Relaxed structures: InN

In InN, one N atom in 18 was replaced by C, O or Si. All runs used one cell of 36 atoms, in which the atoms and the lattice relaxed.

C substituting for N in InN (P63mc), 1 in 18, relaxed in r2SCAN (VASP):
{"group": "R3m", "cell": {"a": 10.653, "c": 17.266}, "sites": [["C", "3a", 0, 0, 0.5965], ["In", "3a", 0, 0, 0.0555], ["In", "3a", 0, 0, 0.389], ["In", "3a", 0, 0, 0.7222], ["In", "9b", 0.2218, 0.1109, 0.5542], ["In", "9b", 0.2218, 0.1109, 0.2216], ["In", "9b", 0.2219, 0.4438, 0.5563], ["In", "18c", 0.0013, 0.3341, 0.3884], ["N", "3a", 0, 0, 0.2624], ["N", "3a", 0, 0, 0.9297], ["N", "9b", 0.2214, 0.4429, 0.0944], ["N", "9b", 0.2218, 0.4435, 0.4311], ["N", "9b", 0.2221, 0.4442, 0.7622], ["N", "18c", 0.0013, 0.3342, 0.9291]]}

C substituting for N in InN (P63mc), 1 in 18, relaxed in LDA (VASP):
{"group": "R3m", "cell": {"a": 10.52, "c": 17.094}, "sites": [["C", "3a", 0, 0, 0.5966], ["In", "3a", 0, 0, 0.0554], ["In", "3a", 0, 0, 0.3889], ["In", "3a", 0, 0, 0.722], ["In", "9b", 0.2216, 0.1108, 0.5541], ["In", "9b", 0.2218, 0.1109, 0.2215], ["In", "9b", 0.2219, 0.4438, 0.5562], ["In", "18c", 0.0014, 0.3342, 0.3883], ["N", "3a", 0, 0, 0.2626], ["N", "3a", 0, 0, 0.9298], ["N", "9b", 0.2214, 0.4429, 0.0946], ["N", "9b", 0.2218, 0.4437, 0.4312], ["N", "9b", 0.2221, 0.4442, 0.7623], ["N", "18c", 0.0013, 0.3342, 0.9292]]}

O substituting for N in InN (P63mc), 1 in 18, relaxed in LDA (VASP):
{"group": "R3m", "cell": {"a": 10.539, "c": 17.054}, "sites": [["In", "3a", 0, 0, 0.055], ["In", "3a", 0, 0, 0.3882], ["In", "3a", 0, 0, 0.7257], ["In", "9b", 0.219, 0.4379, 0.221], ["In", "9b", 0.2218, 0.1109, 0.8882], ["In", "9b", 0.2221, 0.1111, 0.2219], ["In", "18c", 0, 0.3327, 0.0554], ["N", "3a", 0, 0, 0.2626], ["N", "3a", 0, 0, 0.9287], ["N", "9b", 0.2213, 0.1107, 0.4296], ["N", "9b", 0.2219, 0.111, 0.0961], ["N", "9b", 0.2221, 0.4442, 0.4281], ["N", "18c", 0.0001, 0.3343, 0.2627], ["O", "3a", 0, 0, 0.596]]}

Si substituting for N in InN (P63mc), 1 in 18, spin-polarized, relaxed in r2SCAN (VASP):
{"group": "R3m", "cell": {"a": 10.734, "c": 17.511}, "sites": [["In", "3a", 0, 0, 0.0546], ["In", "3a", 0, 0, 0.3885], ["In", "3a", 0, 0, 0.7424], ["In", "9b", 0.2108, 0.4216, 0.2129], ["In", "9b", 0.2201, 0.4402, 0.5596], ["In", "9b", 0.2212, 0.1106, 0.2206], ["In", "18c", 0.0042, 0.3366, 0.3872], ["N", "3a", 0, 0, 0.2618], ["N", "3a", 0, 0, 0.9291], ["N", "9b", 0.2188, 0.4375, 0.4365], ["N", "9b", 0.22, 0.4399, 0.0898], ["N", "9b", 0.2218, 0.4436, 0.7613], ["N", "18c", 0.005, 0.3359, 0.9294], ["Si", "3a", 0, 0, 0.602]]}

Si substituting for N in InN (P63mc), 1 in 18, spin-polarized, relaxed in LDA (VASP) (doubtful):
{"group": "R3m", "cell": {"a": 10.598, "c": 17.332}, "sites": [["In", "3a", 0, 0, 0.0546], ["In", "3a", 0, 0, 0.3883], ["In", "3a", 0, 0, 0.7428], ["In", "9b", 0.211, 0.422, 0.2126], ["In", "9b", 0.2201, 0.4401, 0.5597], ["In", "9b", 0.2211, 0.1106, 0.2204], ["In", "18c", 0.0044, 0.3367, 0.387], ["N", "3a", 0, 0, 0.2619], ["N", "3a", 0, 0, 0.9292], ["N", "9b", 0.2187, 0.4374, 0.4366], ["N", "9b", 0.22, 0.44, 0.0897], ["N", "9b", 0.2218, 0.4436, 0.7615], ["N", "18c", 0.0049, 0.336, 0.9295], ["Si", "3a", 0, 0, 0.6024]]}
